Crystal record: BaNiNF (P4/nmm)

This crystal was derived from BaMnPF (P4/nmm) by replacing Mn by Ni, then replacing P by N.

Method
r2SCAN: meta-GGA DFT (our DFT code), gave the structure
HSE06: hybrid DFT (our DFT code), at the r2SCAN geometry
PBEsol: plane-wave DFT (our DFT code), relaxed for itself
AM05+U: plane-wave DFT (VASP; U = 6.4 eV on Ni d), at the r2SCAN geometry

Computing times, on virtual CPUs of a shared AMD EPYC server
Method | k-points | One run
r2SCAN (our DFT code) | 10×10×5 | 60 s on 1 CPU
r2SCAN (GPAW) | 10×10×5 | not given
PBEsol (our DFT code) | 10×10×5 | 38 s on 1 CPU
AM05+U (VASP) | 10×10×5 | not given
MGGAC (VASP) | 10×10×5 | not given
HSE06 (our DFT code) | 8×8×4 | 80 s on 4 CPUs
N12-SX (VASP) | 8×8×4 | not given
PBEsol+DMFT (w2dynamics) | 10×10×4 | not given
One run is the wall time to compute the 8-atom cell from scratch, at fixed geometry with those k-points, plus any analysis of its bands, orbitals and charges, which differs between methods. N12-SX (VASP) takes its exact exchange from every second k-point along each axis. DMFT's k-points and times are for primitive cells, which can have fewer atoms, and one run covers its bands and all the iterations of its loop.

The properties listed below are for a state with no moment on Ni. HSE06 tends to make a metal's bands too wide and its moments too large, so a GGA is often nearer to measurement. The density of states is a broadened average over interpolated bands, and can be 20% or more from the value at the Fermi level itself.

Structure
The crystal is tetragonal (P4/nmm). Its primitive cell in extended XYZ format, in Å:
8
Lattice="-3.8581 0 0 0 -3.8581 0 0 0 8.4391" pbc="T T T"
F 0 0 4.22
F -1.929 -1.929 4.22
N -1.929 0 7.97
N 0 -1.929 0.469
Ni 0 0 0
Ni -1.929 -1.929 0
Ba -1.929 0 2.502
Ba 0 -1.929 5.937

Properties
Method | Formation energy (eV/atom) | Volume per atom (Å³) | Density of states at E_F (states/eV per atom)
r2SCAN | −1.548 | 15.70 | 0.16
HSE06 | n/a | n/a | 0.05
PBEsol | −1.426 | 15.25 | 0.24
AM05+U | n/a | n/a | 0.07

It has no band gap in r2SCAN, and the states at the Fermi level are mainly Ni d and N p. It has none in HSE06 or N12-SX either. Dynamical mean-field theory (PBEsol+DMFT in w2dynamics; U = 8.9 eV and J = 0.93 eV on Ni d; a static U of 12 eV on F p and 6 eV on N p) describes the paramagnet at 600 K. Such results depend on U and J, and some true Mott insulators stay metals. The paramagnet is a Fermi liquid. It has a mass enhancement of 1.2 and no large unscreened d moment.

Stability
At 0 K, PBEsol finds it unstable, with imaginary vibration at the zone centre (down to 110i cm⁻¹).